Relaxed structures: CdGeP2

In CdGeP2, a fraction x of the Ge atoms was replaced by Si. Every composition used one cell of 8 atoms with 2 of these sites, and the atoms and the lattice relaxed.

CdGeP2 (I-42d), relaxed in OFR2 (VASP):
{"group": "I-42d", "cell": {"a": 5.74, "c": 10.822}, "sites": [["Cd", "4a", 0, 0, 0], ["Ge", "4b", 0, 0, 0.5], ["P", "8d", 0.2179, 0.75, 0.625]]}

Cd2SiGeP4 (I-4), relaxed in LDA (ABINIT):
{"group": "I-4", "cell": {"a": 5.618, "c": 10.607}, "sites": [["Cd", "2a", 0, 0, 0], ["Cd", "2c", 0, 0.5, 0.25], ["Ge", "2b", 0, 0, 0.5], ["P", "8g", 0.2152, 0.744, 0.628], ["Si", "2d", 0, 0.5, 0.75]]}

Cd2SiGeP4 (I-4), relaxed in OFR2 (VASP):
{"group": "I-4", "cell": {"a": 5.706, "c": 10.644}, "sites": [["Cd", "2a", 0, 0, 0], ["Cd", "2c", 0, 0.5, 0.25], ["Ge", "2b", 0, 0, 0.5], ["P", "8g", 0.2116, 0.7439, 0.628], ["Si", "2d", 0, 0.5, 0.75]]}
